Relaxed structures: FeRhPt

Shear strain was applied to FeRhPt between [001] and [100]. The strain is the decrease of the right angle between them, in hundredths of a radian. Only the atoms relaxed in the strained cells.

FeRhPt (I4mm), spin-polarized, not the ground state, relaxed in MS-B86bl (VASP):
{"group": "I4mm", "cell": {"a": 2.7, "c": 11.22}, "sites": [["Fe", "2a", 0, 0, 0.9993], ["Pt", "2a", 0, 0, 0.3353], ["Rh", "2a", 0, 0, 0.6573]]}

FeRhPt (I4mm), +1.2% shear strain between [001] and [100], spin-polarized, not the ground state, relaxed in PBEsol (VASP):
{"group": "Cm", "cell": {"a": 11.354, "b": 2.688, "c": 2.688, "beta": 103.0}, "sites": [["Fe", "2a", 0.0003, 0, 0.0006], ["Pt", "2a", 0.3367, 0, 0.3367], ["Rh", "2a", 0.1549, 0.5, 0.6546]]}

FeRhPt (I4mm), +1.2% shear strain between [001] and [100], spin-polarized, not the ground state, relaxed in MS-B86bl (VASP):
{"group": "Cm", "cell": {"a": 11.509, "b": 2.7, "c": 2.7, "beta": 102.88}, "sites": [["Fe", "2a", 0.0007, 0, 0.0005], ["Pt", "2a", 0.1647, 0.5, 0.6657], ["Rh", "2a", 0.3427, 0, 0.3419]]}

FeRhPt (I4mm), +2.4% shear strain between [001] and [100], spin-polarized, not the ground state, relaxed in PBEsol (VASP):
{"group": "Cm", "cell": {"a": 11.323, "b": 2.688, "c": 2.688, "beta": 102.35}, "sites": [["Fe", "2a", 0.0003, 0, 0.001], ["Pt", "2a", 0.3367, 0, 0.3367], ["Rh", "2a", 0.1549, 0.5, 0.6542]]}

FeRhPt (I4mm), +2.4% shear strain between [001] and [100], spin-polarized, not the ground state, relaxed in MS-B86bl (VASP):
{"group": "Cm", "cell": {"a": 11.478, "b": 2.7, "c": 2.7, "beta": 102.23}, "sites": [["Fe", "2a", 0.0007, 0, 0.0005], ["Pt", "2a", 0.1647, 0.5, 0.6665], ["Rh", "2a", 0.3427, 0, 0.3411]]}

FeRhPt (I4mm), +3.6% shear strain between [001] and [100], spin-polarized, not the ground state, relaxed in PBEsol (VASP):
{"group": "Cm", "cell": {"a": 11.293, "b": 2.688, "c": 2.688, "beta": 101.7}, "sites": [["Fe", "2a", 0.0003, 0, 0.0013], ["Pt", "2a", 0.3367, 0, 0.3368], ["Rh", "2a", 0.1549, 0.5, 0.6538]]}

FeRhPt (I4mm), +3.6% shear strain between [001] and [100], spin-polarized, not the ground state, relaxed in MS-B86bl (VASP):
{"group": "Cm", "cell": {"a": 11.447, "b": 2.7, "c": 2.701, "beta": 101.57}, "sites": [["Fe", "2a", 0.0006, 0, 0.0004], ["Pt", "2a", 0.1647, 0.5, 0.6673], ["Rh", "2a", 0.3427, 0, 0.3403]]}
